Computed properties of Nb2IrCo5 (Amm2)

Nb2IrCo5 was modelled from Ta2IrCo5 (Amm2; itself made from TaCo3 by substitution) by replacing Ta by Nb.

Structure relaxed by PBEsol in the program GPAW. Also run on that structure: r2SCAN (VASP). Relaxed separately: the machine-learned potential MACE-MPA-0.

Computing times, on virtual CPUs of a shared server
Method | k-points | One run
PBEsol (GPAW) | 9×8×8 | 2.6 min on 8 CPUs
r2SCAN (VASP) | 9×8×8 | not given
MACE-MPA-0 | n/a | under 1 s on 1 CPU
One run is the wall time to compute the 8-atom cell from scratch, at fixed geometry with those k-points, plus any analysis of its bands, orbitals and charges, which differs between methods.

The density of states is a broadened average over interpolated bands, and can be 20% or more from the value at the Fermi level itself. The properties listed below are for a state with no moment on Co.

The crystal is orthorhombic (Amm2). Its primitive cell in extended XYZ format, in Å:
8
Lattice="0 -4.1651 0 -4.481 0 2.609 -4.481 0 -2.609" pbc="T T T"
Co -7.541 0 0
Co -5.18 0 1.345
Co -5.18 0 -1.345
Co -3.748 -2.083 -1.372
Co -3.748 -2.083 1.372
Nb -3.048 0 0
Nb -5.975 -2.083 0
Ir -1.426 -2.083 0

At 0 K, MACE-MPA-0 finds no imaginary vibration in a supercell of 64 atoms.

Property | PBEsol | MACE-MPA-0 | r2SCAN
Formation energy (eV/atom) | −0.286 | −0.223 | n/a
Volume per atom (Å³) | 12.17 | 12.75 | n/a
Bulk modulus (GPa) | n/a | 255 | n/a
Density of states at E_F (states/eV per atom) | 0.88 | n/a | 0.79

It has no band gap in PBEsol, and the states at the Fermi level are mainly Co d.